Relaxed structures: NaTiNBr

The amount of S in NaTiNBr was varied, by putting it in place of one Br atom in cells of 28 and 16 atoms. In each cell the atoms and the lattice relaxed.

S substituting for Br in NaTiNBr (R3m), 14.3% S, spin-polarized, relaxed in PBEsol (VASP):
{"group": "R3", "cell": {"a": 8.719, "c": 19.83}, "sites": [["Br", "9b", 0.0497, 0.81, 0.1188], ["Br", "9b", 0.1425, 0.4271, 0.4519], ["N", "3a", 0, 0, 0.255], ["N", "9b", 0.0569, 0.8206, 0.9208], ["N", "9b", 0.1364, 0.42, 0.258], ["Na", "3a", 0, 0, 0.6756], ["Na", "9b", 0.0456, 0.8129, 0.3422], ["Na", "9b", 0.1471, 0.425, 0.6727], ["S", "3a", 0, 0, 0.4622], ["Ti", "3a", 0, 0, 0.8879], ["Ti", "9b", 0.0399, 0.8332, 0.5472], ["Ti", "9b", 0.1442, 0.4257, 0.8882]]}

S substituting for Br in NaTiNBr (R3m), 25% S, spin-polarized, relaxed in PBEsol (VASP):
{"group": "R3m", "cell": {"a": 6.547, "c": 19.727}, "sites": [["Br", "9b", 0.1671, 0.3342, 0.7401], ["N", "3a", 0, 0, 0.608], ["N", "9b", 0.005, 0.5025, 0.6001], ["Na", "3a", 0, 0, 0.1825], ["Na", "9b", 0.0141, 0.5071, 0.1818], ["S", "3a", 0, 0, 0.3924], ["Ti", "3a", 0, 0, 0.9686], ["Ti", "9b", 0.0174, 0.5087, 0.9742]]}
